Monoclinic Ag4SiCO6 from first principles

This crystal was modelled from Ag2CO3 (P21/m) by replacing 50% of the C by Si in an ordered pattern.

How was it computed?
We optimised the atoms and lattice with plane-wave r2SCAN in VASP, keeping the symmetry. We then ran the hybrid HSE06 (VASP) on the result. For comparison we relaxed it with PBEsol (VASP).

Computing times, on virtual CPUs of a shared Intel Xeon server
Method | k-points | One run
r2SCAN (VASP) | 10×3×6 | 5.8 min on 2 CPUs
PBEsol (VASP) | 10×3×6 | 3.7 min on 1 CPU
r2SCAN+rVV10 (VASP) | 10×3×6 | 5.3 min on 4 CPUs
HSE06 (VASP) | 5×2×3 | 9.6 min on 16 CPUs
One run is the wall time to compute the 12-atom cell from scratch, at fixed geometry with those k-points, plus any analysis of its bands, orbitals and charges, which differs between methods. Semilocal runs correct the energies, forces and stresses of HSE06 (VASP) for a coarse k-mesh, and a single run's time leaves them out.

The formation energy's elemental references include diamond-cubic C. The HSE06 k-mesh is coarse, which can put its gap about 0.05 eV off.

What does the calculation predict?
Property | r2SCAN | HSE06 | PBEsol
Band gap (eV) | 0.36 | 1.33 | 0.00
Formation energy (eV/atom) | −1.173 | n/a | −1.059
Volume per atom (Å³) | 12.54 | n/a | 12.38
Bulk modulus (GPa) | 88 | n/a | 79

In r2SCAN the valence edge is mainly O p and Ag d; the conduction edge is mainly Ag d and Ag s. VdW-DF2 in the program VASP disagrees on the volume per atom, giving 13.91 Å³. The machine-learned potential SevenNet-0 disagrees on the bulk modulus, giving 53 GPa.

What is known of its stability?
At 0 K, PBEsol finds no imaginary vibration at the zone centre.

Where are the atoms?
data_Ag4SiCO6
_symmetry_space_group_name_H-M 'Pm'
_symmetry_Int_Tables_number 6
_cell_length_a 2.961
_cell_length_b 10.233
_cell_length_c 4.973
_cell_angle_alpha 90
_cell_angle_beta 92.49
_cell_angle_gamma 90
loop_
_atom_site_label
_atom_site_fract_x
_atom_site_fract_y
_atom_site_fract_z
Si1 0.7475 0.5 0.7529
C1 0.1238 0 0.2759
O1 0.2608 0.5 0.9388
O2 0.9502 0 0.0295
O3 0.2082 0.1086 0.3973
O4 0.7379 0.3661 0.5884
Ag1 0.2476 0.3096 0.2177
Ag2 0.7651 0.1766 0.7981